Relaxed structures: BaMgCu2

Films of BaMgCu2 were cut with (10-10) or (11-20) faces. Each has the bulk's composition, and bare surfaces. Indices refer to the conventional cell of the ordered crystal (P63/mmc). The in-plane lattice was held at the bulk's, and all atoms relaxed.

BaMgCu2 (P63/mmc), relaxed in PBEsol:
{"group": "P6_3/mmc", "cell": {"a": 4.503, "c": 10.883}, "sites": [["Ba", "2c", "1/3", "2/3", 0.25], ["Cu", "4f", "1/3", "2/3", 0.5321], ["Mg", "2a", 0, 0, 0]]}

The (10-10) surface of BaMgCu2 (P63/mmc), 7.8 Å film, relaxed in r2SCAN:
16
Lattice="4.537 0 0 0 11.1754 0 0 0 19.5041" pbc="T T F"
Ba 0 2.794 6.479
Cu 0 5.915 6.808
Cu 0 10.848 6.808
Mg 2.269 0.24 7.81
Mg 2.269 5.348 7.81
Ba 0 8.382 8.919
Cu 0 0.408 9.149
Cu 0 5.18 9.149
Cu 2.269 5.995 10.355
Cu 2.269 10.768 10.355
Ba 2.269 2.794 10.585
Mg 0 5.828 11.694
Mg 0 10.936 11.694
Cu 2.269 0.328 12.696
Cu 2.269 5.26 12.696
Ba 2.269 8.382 13.025

The (10-10) surface of BaMgCu2 (P63/mmc), 7.8 Å film, relaxed in PBEsol:
16
Lattice="4.5026 0 0 0 10.8832 0 0 0 19.5041" pbc="T T F"
Ba 0 2.721 6.526
Cu 0 5.812 6.809
Cu 0 10.513 6.809
Mg 2.251 0.214 7.808
Mg 2.251 5.227 7.808
Ba 0 8.162 8.96
Cu 0 0.424 9.149
Cu 0 5.017 9.149
Cu 2.251 5.866 10.355
Cu 2.251 10.459 10.355
Ba 2.251 2.721 10.544
Mg 0 5.656 11.696
Mg 0 10.669 11.696
Cu 2.251 0.37 12.695
Cu 2.251 5.071 12.695
Ba 2.251 8.162 12.978

The (11-20) surface of BaMgCu2 (P63/mmc), 9.0 Å film, relaxed in r2SCAN:
32
Lattice="11.1754 0 0 0 7.8584 0 0 0 19.7592" pbc="T T F"
Ba 8.382 1.044 6.291
Mg 0 3.929 6.343
Mg 5.588 3.929 6.343
Ba 2.794 6.814 6.291
Cu 0.287 1.223 6.729
Cu 5.301 1.223 6.729
Cu 5.875 6.635 6.729
Cu 10.888 6.635 6.729
Cu 6.003 2.631 8.607
Cu 10.76 2.631 8.607
Ba 2.794 2.714 8.613
Ba 8.382 5.144 8.613
Cu 0.415 5.227 8.607
Cu 5.173 5.227 8.607
Mg 0 0 8.946
Mg 5.588 0 8.946
Mg 0 3.929 10.814
Mg 5.588 3.929 10.814
Ba 8.382 1.215 11.146
Ba 2.794 6.643 11.146
Cu 0.415 1.298 11.152
Cu 5.173 1.298 11.152
Cu 6.003 6.56 11.152
Cu 10.76 6.56 11.152
Cu 5.875 2.706 13.03
Cu 10.888 2.706 13.03
Cu 0.287 5.152 13.03
Cu 5.301 5.152 13.03
Mg 0 0 13.416
Mg 5.588 0 13.416
Ba 2.794 2.885 13.468
Ba 8.382 4.973 13.468

The (11-20) surface of BaMgCu2 (P63/mmc), 9.0 Å film, relaxed in PBEsol:
32
Lattice="10.8832 0 0 0 7.7988 0 0 0 19.7592" pbc="T T F"
Mg 0 3.899 6.338
Mg 5.442 3.899 6.338
Ba 8.162 1.075 6.396
Ba 2.721 6.724 6.396
Cu 0.318 1.212 6.729
Cu 5.124 1.212 6.729
Cu 5.759 6.587 6.729
Cu 10.565 6.587 6.729
Cu 5.87 2.619 8.604
Cu 10.455 2.619 8.604
Ba 2.721 2.673 8.622
Ba 8.162 5.126 8.622
Cu 0.428 5.18 8.604
Cu 5.013 5.18 8.604
Mg 0 0 8.95
Mg 5.442 0 8.95
Mg 0 3.899 10.809
Mg 5.442 3.899 10.809
Ba 8.162 1.226 11.137
Ba 2.721 6.572 11.137
Cu 0.428 1.281 11.155
Cu 5.013 1.281 11.155
Cu 5.87 6.518 11.155
Cu 10.455 6.518 11.155
Cu 5.759 2.687 13.03
Cu 10.565 2.687 13.03
Cu 0.318 5.111 13.03
Cu 5.124 5.111 13.03
Mg 0 0 13.421
Mg 5.442 0 13.421
Ba 2.721 2.824 13.363
Ba 8.162 4.975 13.363
